Relaxed structures: Fe2CoNi

The amount of Pt in Fe2CoNi was varied, by putting it in place of one Co atom in cells of 32 and 16 atoms. In each cell the atoms and the lattice relaxed.

Pt substituting for Co in Fe2CoNi (Pmmm), 12.5% Pt, spin-polarized, relaxed in PBE (VASP):
{"group": "Fmmm", "cell": {"a": 10.167, "b": 10.232, "c": 14.151}, "sites": [["Co", "4b", 0, 0, 0.5], ["Co", "8d", 0.25, 0, 0.25], ["Co", "8g", 0.2446, 0, 0.5], ["Co", "8i", 0, 0, 0.2497], ["Fe", "32p", 0.1241, 0.1238, 0.3746], ["Fe", "32p", 0.128, 0.1267, 0.1279], ["Ni", "8c", 0, 0.25, 0.25], ["Ni", "8e", 0.25, 0.25, 0], ["Ni", "8f", 0.25, 0.25, 0.25], ["Ni", "8h", 0, 0.2473, 0.5], ["Pt", "4a", 0, 0, 0]]}

Pt substituting for Co in Fe2CoNi (Pmmm), 25% Pt, spin-polarized, relaxed in PBE (VASP):
{"group": "Fmmm", "cell": {"a": 7.146, "b": 10.212, "c": 10.25}, "sites": [["Co", "4a", 0, 0, 0], ["Co", "8h", 0, 0.2469, 0], ["Fe", "32p", 0.244, 0.127, 0.126], ["Ni", "8c", 0, 0.25, 0.25], ["Ni", "8i", 0, 0, 0.2485], ["Pt", "4b", 0, 0, 0.5]]}
